Computed properties of VRuSi (I4mm)

VRuSi was built from MoRuSi (I4mm) by replacing Mo by V.

How was it computed?
We optimised the atoms and lattice with plane-wave r2SCAN in our DFT code, keeping the symmetry. For comparison we relaxed it with PBEsol (our DFT code).

Computing times, on virtual CPUs of a shared AMD EPYC server
Method | k-points | One run
r2SCAN (our DFT code) | 13×13×13 | 34 s on 1 CPU
PBEsol (our DFT code) | 13×13×13 | 20 s on 1 CPU
r2SCAN+D3(BJ)-ATM (our DFT code) | 13×13×13 | 21 s on 1 CPU
TM (VASP) | 13×13×13 | not given
HSE06 (our DFT code) | 11×11×11 | 33 s on 4 CPUs
HISS (our DFT code) | 11×11×11 | 41 s on 4 CPUs
RPA@r2SCAN (VASP) | n/a | not given
PBEsol+DMFT (w2dynamics) | 20×20×20 | not given
One run is the wall time to compute the 3-atom cell from scratch, at fixed geometry with those k-points, plus any analysis of its bands, orbitals and charges, which differs between methods. The RPA's time for a cell covers about twenty starts of its program, on the primitive cell and several k-meshes, which count as one run. DMFT's k-points and times are for primitive cells, which can have fewer atoms, and one run covers its bands and all the iterations of its loop.

The plasma energy is the unscreened one, from the bands' slopes on the Fermi surface, which was sampled on a fine grid of its own, and not on the k-mesh. It is not the plasmon's energy, which is shifted by transitions between bands. Among metals that have been measured, Drude fits to optical data mostly come within 10% of such values for simple and noble metals. They are up to about 40% lower for transition metals and their compounds, and lower still for strongly correlated ones. The mean over directions is a root mean square. The resistivity is only the part that phonons cause in a perfect, ordered crystal, by the Boltzmann equation with harmonic phonons and no thermal expansion. In tests, half of 74 compounds measured 1.1 to 2 times r2SCAN's value, or 1.2 to 2.1 times PBEsol's, in part from their defects. A quarter measured more, carbides often several times as much, and a few about a third less than was computed. The mean over directions is the inverse of the mean conductivity, and is near a polycrystal's value.

Where are the atoms?
The crystal is tetragonal, I4mm (No. 107), with a = 2.876 Å, c = 9.184 Å. Its sites are Si 2a (0, 0, 0.334); V 2a (0, 0, 0.003); Ru 2a (0, 0, 0.681).

What is known of its stability?
At 0 K, r2SCAN finds an imaginary vibration in a supercell of 648 atoms, which may only come from too few k-points, though PBEsol finds no imaginary vibration in a supercell of 375 atoms. The RPA's numerical error is about 5 meV per atom in a crystal with a clear gap and 15 in one without, or at times three times that, so it doesn't resolve smaller differences. In RPA@r2SCAN (VASP), at the r2SCAN geometry, this crystal's formation energy from the elements is −0.444 eV/atom.

What does the calculation predict?
Method | Formation energy (eV/atom) | Volume per atom (Å³) | Resistivity from phonons at 300 K (mean over directions), in μΩ cm | Drude plasma energy (mean over directions), in eV
r2SCAN | −0.504 | 12.66 | n/a | 4.40
PBEsol | −0.533 | 12.54 | 24.4 | 4.38

It has no band gap in r2SCAN, and the states at the Fermi level are mainly V d and Ru d. It has none in HSE06 or HISS either. Dynamical mean-field theory (PBEsol+DMFT in w2dynamics; U = 4.7 eV and J = 0.62 eV on Ru d; U = 4.9 eV and J = 0.64 eV on V d) describes the paramagnet at 600 K. Such results depend on U and J. The paramagnet is a Fermi liquid. It has a mass enhancement of 1.2 and no large unscreened d moment.